Co3PtMn4 (Im-3m)

This crystal was modelled from NiMn (Pm-3m) by replacing 75% of the Ni by Co in an ordered pattern, then replacing Ni by Pt.

The geometry is from r2SCAN (our DFT code, 500 eV cutoff) under symmetry constraints. Values from the hybrid HSE06 (our DFT code) and PBEsol (our DFT code) follow a separate relaxation.

Computing times, on virtual CPUs of a shared AMD EPYC server
Method | k-points | One run
r2SCAN (our DFT code) | 10×10×10 | 2 min on 1 CPU
PBEsol (our DFT code) | 10×10×10 | 50 s on 1 CPU
MS0 (VASP) | 10×10×10 | not given
r2SCAN+rVV10 (our DFT code) | 10×10×10 | 53 s on 1 CPU
HISS (our DFT code) | 8×8×8 | 68 s on 16 CPUs
HSE06 (our DFT code) | 8×8×8 | 1.7 min on 16 CPUs
PBEsol+DMFT (w2dynamics) | 14×14×14 | not given
One run is the wall time to compute the 8-atom cell from scratch, at fixed geometry with those k-points, plus any analysis of its bands, orbitals and charges, which differs between methods. DMFT's k-points and times are for primitive cells, which can have fewer atoms, and one run covers its bands and all the iterations of its loop.

The formation energy's elemental references include antiferromagnetic fcc Mn. HSE06 tends to make a metal's bands too wide and its moments too large, so a GGA is often nearer to measurement. The density of states is a broadened average over interpolated bands, and can be 20% or more from the value at the Fermi level itself. Bulk Co3PtMn4 was computed with parallel spins. At its relaxed geometry under PBEsol, one antiparallel start ends about 65 meV per magnetic atom higher, and no other order was tried.

Property | Method and value
Formation energy (eV/atom) | r2SCAN gives −0.273, PBEsol gives 0.003
Spin moment per atom (μB) | r2SCAN gives 2.14, HSE06 gives 2.72, PBEsol gives 2.12
Volume per atom (Å³) | r2SCAN gives 12.50, PBEsol gives 12.08
Bulk modulus (GPa) | PBEsol gives 212
Density of states at E_F (states/eV per atom) | r2SCAN gives 0.69, HSE06 gives 0.73, PBEsol gives 0.69
Shear modulus (GPa) | PBEsol gives 103

It has no band gap in r2SCAN, and the states at the Fermi level are mainly Co d and Mn d. It has none in HISS or HSE06 either. LDA in the program VASP disagrees on the formation energy, giving 0.160 eV/atom. Dynamical mean-field theory (PBEsol+DMFT in w2dynamics; U = 7.3 eV and J = 0.88 eV on Co d; U = 6 eV and J = 0.76 eV on Mn d) describes the paramagnet at 600 K. Such results depend on U and J. The paramagnet is a bad metal, in which d electrons of Mn scatter too strongly to form quasiparticles, so it has no mass enhancement. It has unscreened d moments of up to 3.5 μB.

At 0 K, r2SCAN finds no imaginary vibration at the zone centre.

data_Co3PtMn4
_symmetry_space_group_name_H-M 'Im-3m'
_symmetry_Int_Tables_number 229
_cell_length_a 5.848
_cell_length_b 5.848
_cell_length_c 5.848
_cell_angle_alpha 90
_cell_angle_beta 90
_cell_angle_gamma 90
loop_
_atom_site_label
_atom_site_fract_x
_atom_site_fract_y
_atom_site_fract_z
Mn1 0.25 0.25 0.25
Co1 0 0 0.5
Pt1 0 0 0